Magnetic moments of SrNiPO5 (C2)

The starting structure is that of SrBPO5 (P3121), with B replaced by Ni.

Method
VASP relaxed the atoms and the lattice in PBE+U, with PBE PAW potentials (O, P, Ni_pv, Sr_sv), a 520 eV cutoff, Gaussian smearing of 0.05 eV, U = 6.2 eV on Ni d and 4×4×3 k-points along the computed cell's own vectors. r2SCAN was run once at that geometry, with no U, from the same starting spins. The spins are collinear and spin–orbit coupling is left out, so no moment has an orbital part. An atom's moment is the part within a sphere round it, so the atoms' moments needn't add up to the cell's. In a test, such moments on V to Ni lay typically 0.2 to 0.4 μB from measured ordered moments. In a test, a search of spin orders like the one below ended with antiparallel spins for three in four known antiferromagnets, and with parallel ones for seven in eight ferromagnets.

Computing times, on virtual CPUs of a shared Intel Xeon server
Method | k-points | Work | Runs | Total CPU time
PBE+U (VASP) | 4×4×3 | 1 cell of 24 atoms, relaxed | 12 | 5.1 h
r2SCAN (VASP) | 4×4×3 | 1 cell of 24 atoms, fixed geometry | 1 | 73 min
A total includes any relaxation, mostly from another method's geometry, and further runs for band edges, spin states, other properties or references, whose cells and meshes can differ.

A machine-learned potential finds that the relaxed structure, once disturbed, distorts and gains about 16 meV per atom or more. The relaxed crystal lies within 0.1 Å of the higher symmetry P3121. In a test of crystals so near a higher symmetry, about one in twenty had stopped over 1 meV per atom short of its minimum. The PBE+U formation energy is against the pure elements, each relaxed by the same method but with no U on Ni. It includes the fitted corrections of Wang et al. (2021) that the Materials Project uses: −0.687 eV for each O and −2.541 eV for each Ni. In a test on known compounds, such values lay typically 0.05 eV per atom from measured enthalpies, and over 0.18 in one case of ten. It doesn't show whether the crystal is stable against other compounds.

Structure
The crystal is monoclinic (C2). Its 24-atom cell in extended XYZ format, in Å:
24
Lattice="7.1971 0 0 -3.5986 6.2255 0.0026 0 0.003 7.2787" pbc="T T T"
O 6.825 0.641 4.854
O 3.226 5.589 7.28
O 0.756 0.001 2.426
O 1.327 3.738 6.172
O -0.295 5.52 1.313
O -1.026 3.215 3.748
O 1.999 1.353 6.548
O 5.031 1.069 1.713
O 3.765 3.812 4.121
O -1.6 4.878 5.586
O 1.433 5.159 3.142
O 0.166 2.415 0.734
O 2.573 3.013 1.107
O 3.304 0.707 3.542
O 4.925 2.493 5.962
P 5.161 3.516 4.854
P 4.07 0.001 2.426
P 1.562 2.712 0.002
Ni 3.202 5.551 3.647
Ni 6.8 0.676 1.208
Ni 0.781 0.003 6.066
Sr -2.121 3.678 1.222
Sr 4.236 0.003 6.066
Sr 1.477 2.55 3.633

Spin moments in μB, in the same order of atoms:
PBE+U: 0.01 0.01 0.50 0.01 0.03 −0.01 −0.10 0.11 0.10 −0.10 0.11 0.10 −0.01 0.03 0.01 0.00 0.00 0.00 2.01 2.01 −1.98 0.00 0.00 0.00
r2SCAN: 0.01 0.01 0.56 0.01 0.03 −0.01 −0.13 0.14 0.13 −0.13 0.14 0.13 −0.01 0.03 0.01 0.00 0.00 0.00 1.84 1.84 −1.77 0.00 0.00 0.00

Results
Property | Method and value
Net spin moment of the 24-atom cell | PBE+U gives 3.00 μB, r2SCAN gives 3.00 μB
Formation energy | PBE+U gives −2.401 eV/atom
Volume | PBE+U gives 13.59 Å³ per atom

In PBE+U the state given has antiparallel spins that don't cancel, and a gap at the computed k-points. Its spins started with sizes of 3 μB on Ni. The crystal was first relaxed from a start with parallel spins, and one other pattern of signs was then tried at that geometry. That lay 35 meV per atom of Ni below the first state, so it was relaxed in its turn and is the one given. The first had parallel spins, with a net moment of 9.00 μB for this cell. An order that wasn't tried may lie lower. The relaxation kept the symmetry of the atoms and their starting spins. Any distortions of under 0.02 Å were then averaged out. The crystal started in the space group P3121 and ended in C2. That change may belong to this one state at 0 K, and need not be seen in a sample.